Relaxed structures: W2Mo2S5Te3

One point defect at a time was put into W2Mo2S5Te3: Te vacancy (site 2 of 3); S-on-Te antisite (site 2 of 3); Te vacancy (site 3 of 3). The perfect cell has 48 atoms. Its lattice was held, and the atoms relaxed.

A neutral Te vacancy (site 2 of 3) in W2Mo2S5Te3 (P3m1), 48-atom cell, spin-polarized, relaxed in r2SCAN+rVV10:
{"group": "P3m1", "cell": {"a": 6.599, "c": 26.135}, "sites": [["Mo", "1b", "1/3", "2/3", 0.8622], ["Mo", "1c", "2/3", "1/3", 0.117], ["Mo", "3d", 0.1738, 0.3477, 0.1173], ["Mo", "3d", 0.3334, 0.1667, 0.8622], ["S", "1b", "1/3", "2/3", 0.0587], ["S", "1b", "1/3", "2/3", 0.5728], ["S", "1b", "1/3", "2/3", 0.6893], ["S", "1c", "2/3", "1/3", 0.3158], ["S", "1c", "2/3", "1/3", 0.8056], ["S", "3d", 0.1667, 0.3334, 0.8056], ["S", "3d", 0.1669, 0.3339, 0.3157], ["S", "3d", 0.3257, 0.1629, 0.0614], ["S", "3d", 0.3333, 0.1667, 0.6893], ["S", "3d", 0.3333, 0.1667, 0.5728], ["Te", "1c", "2/3", "1/3", 0.4462], ["Te", "1c", "2/3", "1/3", 0.9357], ["Te", "3d", 0.1666, 0.3332, 0.4463], ["Te", "3d", 0.1666, 0.3332, 0.9356], ["Te", "3d", 0.3352, 0.1676, 0.1905], ["W", "1b", "1/3", "2/3", 0.3729], ["W", "1c", "2/3", "1/3", 0.631], ["W", "3d", "1/6", "1/3", 0.631], ["W", "3d", 0.3331, 0.1666, 0.3728]]}

A neutral Te vacancy (site 2 of 3) in W2Mo2S5Te3 (P3m1), 48-atom cell, spin-polarized, relaxed in rVV10:
{"group": "P3m1", "cell": {"a": 6.702, "c": 26.158}, "sites": [["Mo", "1a", 0, 0, 0.8618], ["Mo", "1b", "1/3", "2/3", 0.1169], ["Mo", "3d", 0, 0.5, 0.8617], ["Mo", "3d", 0.3185, 0.1593, 0.1173], ["S", "1a", 0, 0, 0.058], ["S", "1a", 0, 0, 0.5724], ["S", "1a", 0, 0, 0.6903], ["S", "1b", "1/3", "2/3", 0.3148], ["S", "1b", "1/3", "2/3", 0.8047], ["S", "3d", 0, 0.5, 0.5724], ["S", "3d", 0.3327, 0.1663, 0.3147], ["S", "3d", 0.3333, 0.1667, 0.8047], ["S", "3d", 0.5, 0, 0.6903], ["S", "3d", 0.5037, 0.0075, 0.0609], ["Te", "1b", "1/3", "2/3", 0.447], ["Te", "1b", "1/3", "2/3", 0.9365], ["Te", "3d", 0.0017, 0.5008, 0.1916], ["Te", "3d", 0.3335, 0.1667, 0.9364], ["Te", "3d", 0.3335, 0.1667, 0.4471], ["W", "1a", 0, 0, 0.3725], ["W", "1b", "1/3", "2/3", 0.6313], ["W", "3d", 0.3333, "1/6", 0.6313], ["W", "3d", 0.5001, 0.0003, 0.3724]]}

A neutral S-on-Te antisite (site 2 of 3) in W2Mo2S5Te3 (P3m1), 48-atom cell, relaxed in r2SCAN+rVV10:
{"group": "P3m1", "cell": {"a": 6.599, "c": 26.135}, "sites": [["Mo", "1a", 0, 0, 0.8628], ["Mo", "1b", "1/3", "2/3", 0.1186], ["Mo", "3d", 0.0001, 0.5, 0.8627], ["Mo", "3d", 0.3257, 0.1629, 0.1189], ["S", "1a", 0, 0, 0.0595], ["S", "1a", 0, 0, 0.1769], ["S", "1a", 0, 0, 0.5725], ["S", "1a", 0, 0, 0.689], ["S", "1b", "1/3", "2/3", 0.3157], ["S", "1b", "1/3", "2/3", 0.806], ["S", "3d", 0, 0.5, 0.5725], ["S", "3d", 0.3326, 0.1663, 0.3155], ["S", "3d", 0.3333, 0.1667, 0.806], ["S", "3d", 0.5, 0, 0.689], ["S", "3d", 0.5006, 0.0011, 0.0624], ["Te", "1b", "1/3", "2/3", 0.446], ["Te", "1b", "1/3", "2/3", 0.9361], ["Te", "3d", 0.3335, 0.1667, 0.4461], ["Te", "3d", 0.3335, 0.1667, 0.936], ["Te", "3d", 0.5, 0.0001, 0.192], ["W", "1a", 0, 0, 0.3728], ["W", "1b", "1/3", "2/3", 0.6307], ["W", "3d", 0.3333, 0.1667, 0.6306], ["W", "3d", 0.5002, 0.0004, 0.3726]]}

A neutral S-on-Te antisite (site 2 of 3) in W2Mo2S5Te3 (P3m1), 48-atom cell, relaxed in rVV10:
{"group": "P3m1", "cell": {"a": 6.702, "c": 26.158}, "sites": [["Mo", "1a", 0, 0, 0.8622], ["Mo", "1b", "1/3", "2/3", 0.1184], ["Mo", "3d", 0.0001, 0.5, 0.8622], ["Mo", "3d", 0.3254, 0.1627, 0.1187], ["S", "1a", 0, 0, 0.0586], ["S", "1a", 0, 0, 0.1774], ["S", "1a", 0, 0, 0.572], ["S", "1a", 0, 0, 0.6899], ["S", "1b", "1/3", "2/3", 0.315], ["S", "1b", "1/3", "2/3", 0.8049], ["S", "3d", 0, 0.5, 0.5721], ["S", "3d", 0.3325, 0.1662, 0.3147], ["S", "3d", 0.3333, 0.1667, 0.8049], ["S", "3d", 0.5, 0, 0.6899], ["S", "3d", 0.5006, 0.0012, 0.0617], ["Te", "1b", "1/3", "2/3", 0.4471], ["Te", "1b", "1/3", "2/3", 0.9368], ["Te", "3d", 0.3335, 0.1667, 0.4473], ["Te", "3d", 0.3335, 0.1668, 0.9367], ["Te", "3d", 0.5, 0.0001, 0.1931], ["W", "1a", 0, 0, 0.3726], ["W", "1b", "1/3", "2/3", 0.6309], ["W", "3d", 0.3333, 0.1667, 0.6309], ["W", "3d", 0.5002, 0.0005, 0.3725]]}

A neutral Te vacancy (site 3 of 3) in W2Mo2S5Te3 (P3m1), 48-atom cell, relaxed in r2SCAN+rVV10:
{"group": "P3m1", "cell": {"a": 6.599, "c": 26.135}, "sites": [["Mo", "1a", 0, 0, 0.1169], ["Mo", "1c", "2/3", "1/3", 0.8624], ["Mo", "3d", 0.0002, 0.5001, 0.1168], ["Mo", "3d", 0.1594, 0.3187, 0.8628], ["S", "1a", 0, 0, 0.316], ["S", "1a", 0, 0, 0.8043], ["S", "1c", "2/3", "1/3", 0.0601], ["S", "1c", "2/3", "1/3", 0.5726], ["S", "1c", "2/3", "1/3", 0.6891], ["S", "3d", 0.0079, 0.504, 0.8069], ["S", "3d", 0.1664, 0.3327, 0.06], ["S", "3d", 0.1666, 0.3333, 0.689], ["S", "3d", 0.1667, 0.3334, 0.5725], ["S", "3d", 0.5, 0, 0.316], ["Te", "1a", 0, 0, 0.4465], ["Te", "1c", "2/3", "1/3", 0.1901], ["Te", "3d", 0, 0.5, 0.4465], ["Te", "3d", 0.1668, 0.3335, 0.1902], ["Te", "3d", 0.5009, 0.0019, 0.9361], ["W", "1a", 0, 0, 0.6307], ["W", "1c", "2/3", "1/3", 0.3731], ["W", "3d", 0.0001, 0.5, 0.6307], ["W", "3d", "1/6", 0.3333, 0.3731]]}

A neutral Te vacancy (site 3 of 3) in W2Mo2S5Te3 (P3m1), 48-atom cell, relaxed in rVV10:
{"group": "P3m1", "cell": {"a": 6.702, "c": 26.158}, "sites": [["Mo", "1a", 0, 0, 0.1163], ["Mo", "1c", "2/3", "1/3", 0.8621], ["Mo", "3d", 0.0003, 0.5001, 0.1162], ["Mo", "3d", 0.1592, 0.3183, 0.8626], ["S", "1a", 0, 0, 0.3152], ["S", "1a", 0, 0, 0.8034], ["S", "1c", "2/3", "1/3", 0.059], ["S", "1c", "2/3", "1/3", 0.5723], ["S", "1c", "2/3", "1/3", 0.6901], ["S", "3d", 0.0079, 0.5039, 0.8062], ["S", "3d", 0.1663, 0.3327, 0.0589], ["S", "3d", 0.1666, 0.3333, 0.6901], ["S", "3d", 0.1667, 0.3334, 0.5722], ["S", "3d", 0.5, 0, 0.3153], ["Te", "1a", 0, 0, 0.4477], ["Te", "1c", "2/3", "1/3", 0.1907], ["Te", "3d", 0, 0.5, 0.4477], ["Te", "3d", 0.1667, 0.3335, 0.1908], ["Te", "3d", 0.5009, 0.0017, 0.937], ["W", "1a", 0, 0, 0.631], ["W", "1c", "2/3", "1/3", 0.373], ["W", "3d", 0.0001, 0.5, 0.6311], ["W", "3d", "1/6", 0.3333, 0.373]]}
